Relaxed structures: Ta6Nb2CN3

One point defect at a time was put into Ta6Nb2CN3: N vacancy (site 1 of 3); Ta-on-Nb antisite; Ta vacancy (site 1 of 3). The perfect cell has 24 atoms. Its lattice was held, and the atoms relaxed.

A neutral N vacancy (site 1 of 3) in Ta6Nb2CN3 (P2/m), 24-atom cell, relaxed in r2SCAN:
{"group": "C2/m", "cell": {"a": 10.746, "b": 6.207, "c": 11.122, "beta": 118.83}, "sites": [["C", "4i", 0.2496, 0.5, 0.4991], ["N", "2b", 0, 0.5, 0], ["N", "4e", 0.25, 0.25, 0], ["N", "4h", 0, 0.2495, 0.5], ["Nb", "4i", 0.0191, 0.5, 0.3698], ["Nb", "4i", 0.0204, 0, 0.3718], ["Ta", "4i", 0.2286, 0, 0.1262], ["Ta", "4i", 0.2298, 0.5, 0.1267], ["Ta", "8j", 0.0202, 0.2489, 0.8741], ["Ta", "8j", 0.2281, 0.2503, 0.6257]]}

A neutral N vacancy (site 1 of 3) in Ta6Nb2CN3 (P2/m), 24-atom cell, relaxed in PBEsol:
{"group": "C2/m", "cell": {"a": 10.716, "b": 6.192, "c": 11.04, "beta": 118.97}, "sites": [["C", "4i", 0.2495, 0.5, 0.4993], ["N", "2b", 0, 0.5, 0], ["N", "4e", 0.25, 0.25, 0], ["N", "4h", 0, 0.2496, 0.5], ["Nb", "4i", 0.0193, 0.5, 0.3713], ["Nb", "4i", 0.0208, 0, 0.3733], ["Ta", "4i", 0.2282, 0, 0.1257], ["Ta", "4i", 0.229, 0.5, 0.125], ["Ta", "8j", 0.0206, 0.2501, 0.8739], ["Ta", "8j", 0.2283, 0.2502, 0.6257]]}

A neutral Ta-on-Nb antisite in Ta6Nb2CN3 (P2/m), 24-atom cell, relaxed in r2SCAN:
24
Lattice="-5.3731 3.1034 0.0026 5.3731 3.1034 -0.0026 0.0047 3.1034 -9.7433" pbc="T T T"
N -2.684 4.66 -9.739
N -5.364 6.207 -9.738
N 0.003 6.207 -9.741
N -2.684 7.753 -9.739
Ta 0.903 4.657 -8.51
Ta -1.786 6.207 -8.507
Ta 3.588 6.207 -8.52
Ta 0.903 7.757 -8.51
Ta 1.789 3.103 -6.124
Ta -0.897 4.656 -6.106
Ta 4.476 4.654 -6.109
Nb 1.789 6.207 -6.117
C 0.017 3.103 -4.877
N 2.68 4.632 -4.883
N -2.693 4.678 -4.881
C 0.003 6.207 -4.869
Nb -1.786 3.103 -3.641
Ta -4.469 4.655 -3.632
Ta 0.904 4.655 -3.634
Nb -1.778 6.207 -3.616
Ta -0.9 1.553 -1.226
Ta -3.584 3.103 -1.229
Ta 1.789 3.103 -1.226
Ta -0.9 4.654 -1.226

A neutral Ta-on-Nb antisite in Ta6Nb2CN3 (P2/m), 24-atom cell, relaxed in PBEsol:
24
Lattice="-5.358 3.0959 0.003 5.358 3.0959 -0.003 0.0055 3.0959 -9.6584" pbc="T T T"
N -2.675 4.648 -9.655
N -5.349 6.192 -9.653
N 0.004 6.192 -9.657
N -2.675 7.736 -9.655
Ta 3.577 6.192 -8.455
Ta 0.9 4.646 -8.446
Ta -1.781 6.192 -8.444
Ta 0.9 7.738 -8.446
Ta 1.787 3.096 -6.061
Ta 4.463 4.643 -6.052
Ta -0.895 4.645 -6.049
Nb 1.788 6.192 -6.05
C 0.014 3.096 -4.833
N 2.674 4.626 -4.838
N -2.684 4.662 -4.835
C 0.004 6.192 -4.827
Nb -1.784 3.096 -3.621
Ta -4.456 4.644 -3.602
Ta 0.902 4.644 -3.605
Nb -1.778 6.192 -3.6
Ta -0.895 1.549 -1.207
Ta -3.572 3.096 -1.208
Ta 1.786 3.096 -1.206
Ta -0.895 4.643 -1.207

A neutral Ta vacancy (site 1 of 3) in Ta6Nb2CN3 (P2/m), 24-atom cell, relaxed in r2SCAN:
23
Lattice="-5.3731 3.1034 0.0026 5.3731 3.1034 -0.0026 0.0047 3.1034 -9.7433" pbc="T T T"
N -2.662 4.655 -9.7
Ta 0.913 4.655 -8.458
Ta -1.757 6.236 -8.518
Ta 3.616 6.178 -8.521
Ta 0.9 7.759 -8.548
Nb 1.774 3.132 -6.093
Ta -0.886 4.655 -6.086
Nb 1.774 6.178 -6.093
C 0.012 3.133 -4.876
N -2.688 4.655 -4.899
C 0.012 6.177 -4.876
N 2.61 4.655 -4.842
Nb -1.78 3.079 -3.672
Ta -4.502 4.655 -3.689
Nb -1.78 6.231 -3.672
Ta 0.896 4.655 -3.55
Ta -0.902 1.552 -1.222
Ta -3.576 3.103 -1.232
Ta 1.798 3.104 -1.234
Ta -0.894 4.655 -1.235
N 0.022 0.035 -0.018
N 2.657 1.552 -0.018
N 0.022 3.068 -0.018

A neutral Ta vacancy (site 1 of 3) in Ta6Nb2CN3 (P2/m), 24-atom cell, relaxed in PBEsol:
23
Lattice="-5.358 3.0959 0.003 5.358 3.0959 -0.003 0.0055 3.0959 -9.6584" pbc="T T T"
N -2.659 4.644 -9.619
Ta -1.76 6.213 -8.455
Ta 3.598 6.171 -8.458
Ta 0.895 7.74 -8.477
Ta 0.908 4.644 -8.399
Nb 1.779 3.127 -6.027
Ta -0.881 4.644 -6.032
Nb 1.779 6.161 -6.027
N -2.679 4.644 -4.856
C 0.012 3.12 -4.841
N 2.611 4.644 -4.808
C 0.012 6.167 -4.841
Ta -4.487 4.644 -3.654
Nb -1.776 3.071 -3.649
Nb -1.776 6.217 -3.649
Ta 0.893 4.644 -3.526
Ta -0.897 1.548 -1.203
Ta -3.565 3.095 -1.206
Ta 1.793 3.097 -1.209
Ta -0.89 4.644 -1.212
N 0.018 0.029 -0.014
N 2.655 1.548 -0.013
N 0.018 3.067 -0.014
